Tetragonal LaSi2TaO8 from first principles

The starting structure is that of HfSiO4 (I4_1/amd), with Hf replaced by equal parts of La and Ta in one ordered arrangement.

The DFT code relaxed the cell in PBEsol, with the DFT code's soft PAW datasets, plane waves to 420 eV, Gaussian smearing of 0.02 eV. That geometry also served for the hybrid HSE03. A copy was also relaxed with the machine-learned potential SevenNet-0+D3(BJ) and r2SCAN.

Computing times, on virtual CPUs of a shared Intel Xeon (Granite Rapids) server
Method | k-points | One run
PBEsol | 6×6×6 | 51 s on 1 CPU
r2SCAN | 6×6×6 | 48 s on 1 CPU
HSE03 | 3×3×3 | 61 s on 1 CPU
SevenNet-0+D3(BJ) | n/a | under 1 s on 1 CPU
One run is the wall time to compute the 12-atom cell from scratch, at fixed geometry with those k-points, plus any analysis of its bands, orbitals and charges, which differs between methods.

The crystal is tetragonal, I-4m2 (No. 119), with a = 6.866 Å, c = 5.977 Å. Its sites are O 8i (0, 0.198, 0.341), 8i (0.334, 0, 0.055); Si 2d (1/2, 0, 1/4), 2b (0, 0, 1/2); La 2a (0, 0, 0); Ta 2c (0, 1/2, 1/4). Ta has 8 O at 2.14 to 2.15 Å.

At 0 K, PBEsol finds no imaginary vibration at the zone centre.

Property | PBEsol | HSE03 | SevenNet-0+D3(BJ) | r2SCAN
Band gap (eV) | 3.06 | 4.41 | n/a | 3.43
Formation energy (eV/atom) | −2.914 | n/a | −2.932 | −3.079
Volume per atom (Å³) | 11.74 | n/a | 11.86 | 11.80
Bulk modulus (GPa) | 194 | n/a | 191 | 198
Shear modulus (GPa) | 71 | n/a | 64 | 73
Highest TO phonon at Γ (cm⁻¹) | 1029 | n/a | 1034 | 1053

In PBEsol the gap is indirect; the valence edge is mainly O p; the conduction edge is mainly Ta d.